Relaxed structures: InGaZnO4

A uniaxial stress strained InGaZnO4 along [0001]. Positive strain is tensile. Indices refer to the conventional cell of the ordered crystal (R3m). The atoms and the rest of the lattice relaxed, so that the only stress is the imposed one.

InGaZnO4 (R3m), relaxed in r2SCAN+D4:
{"group": "R3m", "cell": {"a": 3.302, "c": 25.697}, "sites": [["Ga", "3a", 0, 0, 0.4312], ["In", "3a", 0, 0, 0.2153], ["O", "3a", 0, 0, 0.0973], ["O", "3a", 0, 0, 0.3548], ["O", "3a", 0, 0, 0.507], ["O", "3a", 0, 0, 0.9232], ["Zn", "3a", 0, 0, 0.9996]]}

InGaZnO4 (R3m), -2% uniaxial strain along [0001], relaxed in r2SCAN:
{"group": "R3m", "cell": {"a": 3.333, "c": 25.248}, "sites": [["Ga", "3a", 0, 0, 0.4312], ["In", "3a", 0, 0, 0.2156], ["O", "3a", 0, 0, 0.097], ["O", "3a", 0, 0, 0.3541], ["O", "3a", 0, 0, 0.5073], ["O", "3a", 0, 0, 0.923], ["Zn", "3a", 0, 0, 0.0004]]}

InGaZnO4 (R3m), -2% uniaxial strain along [0001], relaxed in PBEsol:
{"group": "R3m", "cell": {"a": 3.337, "c": 25.236}, "sites": [["Ga", "3a", 0, 0, 0.5689], ["In", "3a", 0, 0, 0.7843], ["O", "3a", 0, 0, 0.0769], ["O", "3a", 0, 0, 0.4925], ["O", "3a", 0, 0, 0.6461], ["O", "3a", 0, 0, 0.9032], ["Zn", "3a", 0, 0, 0.9995]]}

InGaZnO4 (R3m), -2% uniaxial strain along [0001], relaxed in r2SCAN+D4:
{"group": "R3m", "cell": {"a": 3.324, "c": 25.183}, "sites": [["Ga", "3a", 0, 0, 0.4312], ["In", "3a", 0, 0, 0.2156], ["O", "3a", 0, 0, 0.097], ["O", "3a", 0, 0, 0.3541], ["O", "3a", 0, 0, 0.5073], ["O", "3a", 0, 0, 0.923], ["Zn", "3a", 0, 0, 0.0004]]}

InGaZnO4 (R3m), -1% uniaxial strain along [0001], relaxed in r2SCAN:
{"group": "R3m", "cell": {"a": 3.321, "c": 25.506}, "sites": [["Ga", "3a", 0, 0, 0.4312], ["In", "3a", 0, 0, 0.2154], ["O", "3a", 0, 0, 0.0972], ["O", "3a", 0, 0, 0.3545], ["O", "3a", 0, 0, 0.5072], ["O", "3a", 0, 0, 0.9231], ["Zn", "3a", 0, 0, 0]]}

InGaZnO4 (R3m), -1% uniaxial strain along [0001], relaxed in r2SCAN+D4:
{"group": "R3m", "cell": {"a": 3.313, "c": 25.44}, "sites": [["Ga", "3a", 0, 0, 0.4312], ["In", "3a", 0, 0, 0.2155], ["O", "3a", 0, 0, 0.0972], ["O", "3a", 0, 0, 0.3545], ["O", "3a", 0, 0, 0.5072], ["O", "3a", 0, 0, 0.9231], ["Zn", "3a", 0, 0, 0]]}

InGaZnO4 (R3m), +1% uniaxial strain along [0001], relaxed in r2SCAN:
{"group": "R3m", "cell": {"a": 3.3, "c": 26.021}, "sites": [["Ga", "3a", 0, 0, 0.5687], ["In", "3a", 0, 0, 0.7848], ["O", "3a", 0, 0, 0.0767], ["O", "3a", 0, 0, 0.4931], ["O", "3a", 0, 0, 0.6448], ["O", "3a", 0, 0, 0.9025], ["Zn", "3a", 0, 0, 0.0008]]}

InGaZnO4 (R3m), +1% uniaxial strain along [0001], relaxed in PBEsol:
{"group": "R3m", "cell": {"a": 3.304, "c": 26.008}, "sites": [["Ga", "3a", 0, 0, 0.4313], ["In", "3a", 0, 0, 0.2153], ["O", "3a", 0, 0, 0.0974], ["O", "3a", 0, 0, 0.355], ["O", "3a", 0, 0, 0.507], ["O", "3a", 0, 0, 0.9234], ["Zn", "3a", 0, 0, 0.9993]]}

InGaZnO4 (R3m), +1% uniaxial strain along [0001], relaxed in r2SCAN+D4:
{"group": "R3m", "cell": {"a": 3.292, "c": 25.954}, "sites": [["Ga", "3a", 0, 0, 0.4313], ["In", "3a", 0, 0, 0.2152], ["O", "3a", 0, 0, 0.0975], ["O", "3a", 0, 0, 0.3552], ["O", "3a", 0, 0, 0.5069], ["O", "3a", 0, 0, 0.9233], ["Zn", "3a", 0, 0, 0.9992]]}

InGaZnO4 (R3m), +2% uniaxial strain along [0001], relaxed in r2SCAN:
{"group": "R3m", "cell": {"a": 3.291, "c": 26.279}, "sites": [["Ga", "3a", 0, 0, 0.4313], ["In", "3a", 0, 0, 0.2151], ["O", "3a", 0, 0, 0.0977], ["O", "3a", 0, 0, 0.3555], ["O", "3a", 0, 0, 0.5068], ["O", "3a", 0, 0, 0.9233], ["Zn", "3a", 0, 0, 0.9989]]}

InGaZnO4 (R3m), +2% uniaxial strain along [0001], relaxed in PBEsol:
{"group": "R3m", "cell": {"a": 3.295, "c": 26.266}, "sites": [["Ga", "3a", 0, 0, 0.4313], ["In", "3a", 0, 0, 0.2152], ["O", "3a", 0, 0, 0.0975], ["O", "3a", 0, 0, 0.3553], ["O", "3a", 0, 0, 0.5069], ["O", "3a", 0, 0, 0.9235], ["Zn", "3a", 0, 0, 0.9989]]}

InGaZnO4 (R3m), +2% uniaxial strain along [0001], relaxed in r2SCAN+D4:
{"group": "R3m", "cell": {"a": 3.282, "c": 26.211}, "sites": [["Ga", "3a", 0, 0, 0.4313], ["In", "3a", 0, 0, 0.2151], ["O", "3a", 0, 0, 0.0977], ["O", "3a", 0, 0, 0.3555], ["O", "3a", 0, 0, 0.5067], ["O", "3a", 0, 0, 0.9234], ["Zn", "3a", 0, 0, 0.9989]]}

InGaZnO4 (R3m), +2% uniaxial strain along [0001], other dimensions held, relaxed in r2SCAN:
{"group": "R3m", "cell": {"a": 3.311, "c": 26.279}, "sites": [["Ga", "3a", 0, 0, 0.5686], ["In", "3a", 0, 0, 0.7849], ["O", "3a", 0, 0, 0.0768], ["O", "3a", 0, 0, 0.4932], ["O", "3a", 0, 0, 0.6445], ["O", "3a", 0, 0, 0.9024], ["Zn", "3a", 0, 0, 0.0009]]}

InGaZnO4 (R3m), +2% uniaxial strain along [0001], other dimensions held, relaxed in PBEsol:
{"group": "R3m", "cell": {"a": 3.315, "c": 26.266}, "sites": [["Ga", "3a", 0, 0, 0.4313], ["In", "3a", 0, 0, 0.2152], ["O", "3a", 0, 0, 0.0975], ["O", "3a", 0, 0, 0.3552], ["O", "3a", 0, 0, 0.5069], ["O", "3a", 0, 0, 0.9233], ["Zn", "3a", 0, 0, 0.9991]]}

InGaZnO4 (R3m), +2% uniaxial strain along [0001], other dimensions held, relaxed in r2SCAN+D4:
{"group": "R3m", "cell": {"a": 3.302, "c": 26.211}, "sites": [["Ga", "3a", 0, 0, 0.5687], ["In", "3a", 0, 0, 0.7849], ["O", "3a", 0, 0, 0.0767], ["O", "3a", 0, 0, 0.4932], ["O", "3a", 0, 0, 0.6446], ["O", "3a", 0, 0, 0.9024], ["Zn", "3a", 0, 0, 0.0009]]}
